Relaxed structures: ZnS

The amount of In in ZnS was varied, by putting it in place of one Zn atom (site 2 of 2) in cells of 32 and 8 atoms. In each cell the atoms and the lattice relaxed.

ZnS (P63mc), relaxed in RPBE (SIESTA):
{"group": "P6_3mc", "cell": {"a": 3.921, "c": 12.812}, "sites": [["S", "2a", 0, 0, 0.1874], ["S", "2b", "1/3", "2/3", 0.4377], ["Zn", "2a", 0, 0, 0.4999], ["Zn", "2b", "1/3", "2/3", 0.25]]}

In substituting for Zn (site 2 of 2) in ZnS (P63mc), 6.25% In, spin-polarized, relaxed in r2SCAN (our DFT code):
{"group": "P3m1", "cell": {"a": 7.677, "c": 12.627}, "sites": [["In", "1a", 0, 0, 0.5055], ["S", "1a", 0, 0, 0.1866], ["S", "1a", 0, 0, 0.7125], ["S", "1b", "1/3", "2/3", 0.9367], ["S", "1c", "2/3", "1/3", 0.4365], ["S", "3d", 0.1791, 0.3581, 0.4291], ["S", "3d", 0.3357, 0.1679, 0.9405], ["S", "3d", 0.5004, 0.0007, 0.6868], ["S", "3d", 0.501, 0.002, 0.1848], ["Zn", "1a", 0, 0, 0.9992], ["Zn", "1b", "1/3", "2/3", 0.7502], ["Zn", "1c", "2/3", "1/3", 0.2487], ["Zn", "3d", 0.0003, 0.5001, 0.0002], ["Zn", "3d", 0.1686, 0.3371, 0.2441], ["Zn", "3d", 0.3405, 0.1703, 0.7555], ["Zn", "3d", 0.5011, 0.0021, 0.5005]]}

In substituting for Zn (site 2 of 2) in ZnS (P63mc), 6.25% In, spin-polarized, relaxed in PBEsol (our DFT code):
{"group": "P3m1", "cell": {"a": 7.631, "c": 12.539}, "sites": [["In", "1a", 0, 0, 0.5042], ["S", "1a", 0, 0, 0.1868], ["S", "1a", 0, 0, 0.711], ["S", "1b", "1/3", "2/3", 0.937], ["S", "1c", "2/3", "1/3", 0.4366], ["S", "3d", 0.1797, 0.3594, 0.4293], ["S", "3d", 0.3353, 0.1677, 0.9404], ["S", "3d", 0.5003, 0.0006, 0.6871], ["S", "3d", 0.5011, 0.0021, 0.1848], ["Zn", "1a", 0, 0, 0.9994], ["Zn", "1b", "1/3", "2/3", 0.7504], ["Zn", "1c", "2/3", "1/3", 0.2487], ["Zn", "3d", 0.0002, 0.5001, 0.0001], ["Zn", "3d", 0.1686, 0.3372, 0.2441], ["Zn", "3d", 0.3404, 0.1702, 0.7552], ["Zn", "3d", 0.5014, 0.0028, 0.501]]}

In substituting for Zn (site 2 of 2) in ZnS (P63mc), 6.25% In, spin-polarized, relaxed in r2SCAN+D3(BJ) (our DFT code):
{"group": "P3m1", "cell": {"a": 7.635, "c": 12.568}, "sites": [["In", "1a", 0, 0, 0.5063], ["S", "1a", 0, 0, 0.1864], ["S", "1a", 0, 0, 0.7135], ["S", "1b", "1/3", "2/3", 0.9366], ["S", "1c", "2/3", "1/3", 0.4363], ["S", "3d", 0.1789, 0.3578, 0.4289], ["S", "3d", 0.3358, 0.1679, 0.9405], ["S", "3d", 0.5003, 0.0006, 0.6867], ["S", "3d", 0.501, 0.002, 0.1847], ["Zn", "1a", 0, 0, 0.999], ["Zn", "1b", "1/3", "2/3", 0.7502], ["Zn", "1c", "2/3", "1/3", 0.2486], ["Zn", "3d", 0.0004, 0.5002, 0.0003], ["Zn", "3d", 0.1684, 0.3369, 0.244], ["Zn", "3d", 0.341, 0.1705, 0.7556], ["Zn", "3d", 0.5011, 0.0022, 0.5004]]}

In substituting for Zn (site 2 of 2) in ZnS (P63mc), 6.25% In, spin-polarized, relaxed in RPBE (SIESTA):
{"group": "P3m1", "cell": {"a": 7.925, "c": 12.99}, "sites": [["In", "1a", 0, 0, 0.504], ["S", "1a", 0, 0, 0.1868], ["S", "1a", 0, 0, 0.7109], ["S", "1b", "1/3", "2/3", 0.937], ["S", "1c", "2/3", "1/3", 0.4372], ["S", "3d", 0.1791, 0.3582, 0.4296], ["S", "3d", 0.3355, 0.1678, 0.9407], ["S", "3d", 0.5005, 0.0009, 0.6873], ["S", "3d", 0.5011, 0.0022, 0.1849], ["Zn", "1a", 0, 0, 0.9989], ["Zn", "1b", "1/3", "2/3", 0.75], ["Zn", "1c", "2/3", "1/3", 0.2494], ["Zn", "3d", 0.0002, 0.5001, 0.9998], ["Zn", "3d", 0.1689, 0.3378, 0.2437], ["Zn", "3d", 0.3398, 0.1699, 0.7557], ["Zn", "3d", 0.5006, 0.0013, 0.5003]]}

In substituting for Zn (site 2 of 2) in ZnS (P63mc), 25% In, spin-polarized, relaxed in r2SCAN (our DFT code):
8
Lattice="3.8459 0 0 -1.9229 3.3306 0 0 0 13.5263" pbc="T T T"
Zn 0 0 0.011
S 0 0 2.368
Zn 0 2.22 3.101
S 0 2.22 5.464
In 0 0 6.84
S 0 0 9.695
Zn 1.923 1.11 10.443
S 1.923 1.11 12.802

In substituting for Zn (site 2 of 2) in ZnS (P63mc), 25% In, spin-polarized, relaxed in PBEsol (our DFT code):
8
Lattice="3.8213 0 0 -1.9107 3.3094 0 0 0 13.401" pbc="T T T"
Zn 0 0 0.01
S 0 0 2.346
Zn 0 2.206 3.079
S 0 2.206 5.424
In 0 0 6.8
S 0 0 9.583
Zn 1.911 1.103 10.337
S 1.911 1.103 12.674

In substituting for Zn (site 2 of 2) in ZnS (P63mc), 25% In, spin-polarized, relaxed in PBE (Quantum ESPRESSO) (doubtful):
8
Lattice="3.892 0 0 -1.946 3.3706 0 0 0 13.5755" pbc="T T T"
Zn 0 0 0.009
S 0 0 2.382
Zn 0 2.247 3.123
S 0 2.247 5.514
In 0 0 6.88
S 0 0 9.695
Zn 1.946 1.124 10.464
S 1.946 1.124 12.841

In substituting for Zn (site 2 of 2) in ZnS (P63mc), 25% In, spin-polarized, relaxed in r2SCAN+D3(BJ) (our DFT code):
8
Lattice="3.8231 0 0 -1.9116 3.3109 0 0 0 13.4602" pbc="T T T"
Zn 0 0 0.012
S 0 0 2.355
Zn 0 2.207 3.087
S 0 2.207 5.436
In 0 0 6.816
S 0 0 9.642
Zn 1.912 1.104 10.391
S 1.912 1.104 12.736

In substituting for Zn (site 2 of 2) in ZnS (P63mc), 25% In, spin-polarized, relaxed in RPBE (SIESTA):
8
Lattice="3.9815 0 0 -1.9908 3.4481 0 0 0 13.8506" pbc="T T T"
Zn 0 0 0.004
S 0 0 2.43
Zn 0 2.299 3.175
S 0 2.299 5.623
In 0 0 7.006
S 0 0 9.905
Zn 1.991 1.149 10.686
S 1.991 1.149 13.109
